Relaxed structures: DyTi2Ga4

In DyTi2Ga4, a fraction x of the Ga atoms was replaced by In. Every composition used one cell of 7 atoms with 4 of these sites, and the atoms and the lattice relaxed.

DyTi2Ga4 (I4/mmm), spin-polarized, relaxed in PBEsol:
{"group": "I4/mmm", "cell": {"a": 6.677, "c": 5.382}, "sites": [["Dy", "2a", 0, 0, 0], ["Ga", "8h", 0.1971, 0.1971, 0.5], ["Ti", "4d", 0, 0.5, 0.25]]}
